Relaxed structures: Co3PtNi2

In Co3PtNi2, every Co atom was replaced by Fe or Cu. Each began in the structure of Co3PtNi2, and the atoms and the lattice relaxed within its symmetry.

Co3PtNi2 (P3m1), spin-polarized, relaxed in HSEsol:
{"group": "P3m1", "cell": {"a": 2.608, "c": 12.274}, "sites": [["Co", "1b", "1/3", "2/3", 0.6788], ["Co", "1c", "2/3", "1/3", 0.3198], ["Co", "1c", "2/3", "1/3", 0.8423], ["Ni", "1a", 0, 0, 0.0006], ["Ni", "1b", "1/3", "2/3", 0.1605], ["Pt", "1a", 0, 0, 0.4979]]}

Fe3PtNi2 (P3m1), spin-polarized, unstable to distortion according to a learned potential, relaxed in r2SCAN:
{"group": "P3m1", "cell": {"a": 2.618, "c": 12.481}, "sites": [["Fe", "1b", "1/3", "2/3", 0.6769], ["Fe", "1c", "2/3", "1/3", 0.3185], ["Fe", "1c", "2/3", "1/3", 0.8445], ["Ni", "1a", 0, 0, 0.0006], ["Ni", "1b", "1/3", "2/3", 0.1609], ["Pt", "1a", 0, 0, 0.4985]]}

Fe3PtNi2 (P3m1), spin-polarized, unstable to distortion according to a learned potential, relaxed in PBEsol:
{"group": "P3m1", "cell": {"a": 2.585, "c": 12.378}, "sites": [["Fe", "1b", "1/3", "2/3", 0.6764], ["Fe", "1c", "2/3", "1/3", 0.3188], ["Fe", "1c", "2/3", "1/3", 0.8443], ["Ni", "1a", 0, 0, 0.0005], ["Ni", "1b", "1/3", "2/3", 0.1616], ["Pt", "1a", 0, 0, 0.4985]]}

Cu3PtNi2 (P3m1), spin-polarized, relaxed in PBEsol:
{"group": "P3m1", "cell": {"a": 2.586, "c": 12.292}, "sites": [["Cu", "1b", "1/3", "2/3", 0.6785], ["Cu", "1c", "2/3", "1/3", 0.3192], ["Cu", "1c", "2/3", "1/3", 0.8418], ["Ni", "1a", 0, 0, 0.0032], ["Ni", "1b", "1/3", "2/3", 0.1583], ["Pt", "1a", 0, 0, 0.499]]}

Cu3PtNi2 (P3m1), spin-polarized, relaxed in HSEsol:
{"group": "P3m1", "cell": {"a": 2.594, "c": 12.436}, "sites": [["Cu", "1b", "1/3", "2/3", 0.6776], ["Cu", "1c", "2/3", "1/3", 0.3217], ["Cu", "1c", "2/3", "1/3", 0.8392], ["Ni", "1a", 0, 0, 0.0018], ["Ni", "1b", "1/3", "2/3", 0.1598], ["Pt", "1a", 0, 0, 0.4998]]}

Cu3PtNi2 (P3m1), spin-polarized, relaxed in HSE06:
{"group": "P3m1", "cell": {"a": 2.628, "c": 12.643}, "sites": [["Cu", "1b", "1/3", "2/3", 0.6764], ["Cu", "1c", "2/3", "1/3", 0.3231], ["Cu", "1c", "2/3", "1/3", 0.8379], ["Ni", "1a", 0, 0, 0.0012], ["Ni", "1b", "1/3", "2/3", 0.1614], ["Pt", "1a", 0, 0, 0.4999]]}
